Monoclinic Mg2SnGeO6 from first principles

Mg2SnGeO6 was derived from MgGeO3 (Cm; itself made from Ga2O3 by substitution) by making a 1 + 1 superlattice of Ge and Sn (100) planes (on the ordered crystal's own axes).

Method
VASP relaxed the cell in PBEsol, with PBE PAW potentials (O, Mg, Ge_d, Sn_d), a 520 eV cutoff, Gaussian smearing of 0.02 eV. That geometry also served for the hybrid PBE0@PBE (GPAW). A copy was also relaxed with the machine-learned potential SevenNet-l3i5.

Computing times, on virtual CPUs of a shared server
Method | k-points | One run
PBEsol (VASP) | 8×4×8 | not given
r2SCAN (VASP) | 8×4×8 | not given
PBE0@PBE (GPAW) | 5×2×5 | 6.8 min on 6 CPUs
SevenNet-l3i5 | n/a | under 1 s on 1 CPU
One run is the wall time to compute the 10-atom cell from scratch, at fixed geometry with those k-points, plus any analysis of its bands, orbitals and charges, which differs between methods.

Structure
The crystal is monoclinic, Cm (No. 8), with a = 12.803 Å, b = 3.148 Å, c = 5.994 Å, β = 101.8°. Its sites are O 2a (0.4928, 0, 0.280), 2a (0.5168, 0, 0.759), 2a (0.1698, 0, 0.588), 2a (0.8162, 0, 0.429), 2a (0.8499, 0, 0.879), 2a (0.1615, 0, 0.086); Mg 2a (0.6437, 0, 0.304), 2a (0.9149, 0, 0.207); Sn 2a (0.3388, 0, 0.662); Ge 2a (0.0957, 0, 0.806). Sn has 6 O at 2.03 to 2.23 Å; Ge has 4 O at 1.72 to 1.86 Å.

Properties
Property | Method and value
Band gap (eV) | PBEsol gives 0.39, PBE0@PBE gives 2.75
Formation energy (eV/atom) | PBEsol gives −2.063, SevenNet-l3i5 gives −1.956
Volume per atom (Å³) | PBEsol gives 11.83, SevenNet-l3i5 gives 12.24
Bulk modulus (GPa) | SevenNet-l3i5 gives 106
Harmonic-mean electron mass (m_e) | PBEsol gives 0.256

In PBEsol the gap is indirect; the valence edge is mainly O p.

Stability
At 0 K, SevenNet-l3i5 finds no imaginary vibration in a supercell of 20 atoms.